Relaxed structures: Fe2Al

In Fe2Al, every Al atom was replaced by Ga, In or Sn. Each began in the structure of Fe2Al, and the atoms and the lattice relaxed within its symmetry.

Fe2Al (P-3m1), spin-polarized, relaxed in LDA (VASP):
{"group": "P-3m1", "cell": {"a": 3.945, "c": 2.516}, "sites": [["Al", "1a", 0, 0, 0], ["Fe", "2d", "1/3", "2/3", 0.3784]]}

Fe2Al (P-3m1), spin-polarized, relaxed in HSE06 (our DFT code):
{"group": "P-3m1", "cell": {"a": 4.151, "c": 2.576}, "sites": [["Al", "1a", 0, 0, 0], ["Fe", "2d", "1/3", "2/3", 0.3753]]}

Fe2Ga (P-3m1), spin-polarized, relaxed in r2SCAN (our DFT code):
{"group": "P-3m1", "cell": {"a": 4.094, "c": 2.56}, "sites": [["Fe", "2d", "1/3", "2/3", 0.3619], ["Ga", "1a", 0, 0, 0]]}

Fe2Ga (P-3m1), spin-polarized, relaxed in LDA (VASP):
{"group": "P-3m1", "cell": {"a": 3.959, "c": 2.517}, "sites": [["Fe", "2d", "1/3", "2/3", 0.3677], ["Ga", "1a", 0, 0, 0]]}

Fe2Ga (P-3m1), spin-polarized, relaxed in HSE06 (our DFT code):
{"group": "P-3m1", "cell": {"a": 4.159, "c": 2.575}, "sites": [["Fe", "2d", "1/3", "2/3", 0.3634], ["Ga", "1a", 0, 0, 0]]}

Fe2In (P-3m1), spin-polarized, relaxed in r2SCAN (our DFT code):
{"group": "P-3m1", "cell": {"a": 4.301, "c": 2.751}, "sites": [["Fe", "2d", "1/3", "2/3", 0.4015], ["In", "1a", 0, 0, 0]]}

Fe2In (P-3m1), spin-polarized, relaxed in LDA (VASP):
{"group": "P-3m1", "cell": {"a": 4.149, "c": 2.712}, "sites": [["Fe", "2d", "1/3", "2/3", 0.4043], ["In", "1a", 0, 0, 0]]}

Fe2In (P-3m1), spin-polarized, relaxed in HSE06 (our DFT code):
{"group": "P-3m1", "cell": {"a": 4.4, "c": 2.739}, "sites": [["Fe", "2d", "1/3", "2/3", 0.4433], ["In", "1a", 0, 0, 0]]}

Fe2Sn (P-3m1), spin-polarized, relaxed in PBEsol (our DFT code):
{"group": "P-3m1", "cell": {"a": 4.143, "c": 2.87}, "sites": [["Fe", "2d", "1/3", "2/3", 0.3873], ["Sn", "1a", 0, 0, 0]]}

Fe2Sn (P-3m1), spin-polarized, relaxed in LDA (VASP):
{"group": "P-3m1", "cell": {"a": 4.05, "c": 2.895}, "sites": [["Fe", "2d", "1/3", "2/3", 0.4057], ["Sn", "1a", 0, 0, 0]]}

Fe2Sn (P-3m1), spin-polarized, relaxed in HSE06 (our DFT code):
{"group": "P-3m1", "cell": {"a": 4.346, "c": 2.879}, "sites": [["Fe", "2d", "1/3", "2/3", 0.3998], ["Sn", "1a", 0, 0, 0]]}

Fe2In (P-3m1), held on the lattice of Fe2Al, spin-polarized, relaxed in r2SCAN (our DFT code):
{"group": "P-3m1", "cell": {"a": 4.086, "c": 2.557}, "sites": [["Fe", "2d", "1/3", "2/3", 0.3974], ["In", "1a", 0, 0, 0]]}

Fe2In (P-3m1), held on the lattice of Fe2Al, spin-polarized, relaxed in PBEsol (our DFT code):
{"group": "P-3m1", "cell": {"a": 4.007, "c": 2.543}, "sites": [["Fe", "2d", "1/3", "2/3", 0.3991], ["In", "1a", 0, 0, 0]]}

Fe2In (P-3m1), held on the lattice of Fe2Al, spin-polarized, relaxed in LDA (VASP):
{"group": "P-3m1", "cell": {"a": 3.945, "c": 2.516}, "sites": [["Fe", "2d", "1/3", "2/3", 0.4053], ["In", "1a", 0, 0, 0]]}

Fe2In (P-3m1), held on the lattice of Fe2Al, spin-polarized, relaxed in HSE06 (our DFT code):
{"group": "P-3m1", "cell": {"a": 4.151, "c": 2.576}, "sites": [["Fe", "2d", "1/3", "2/3", 0.4057], ["In", "1a", 0, 0, 0]]}
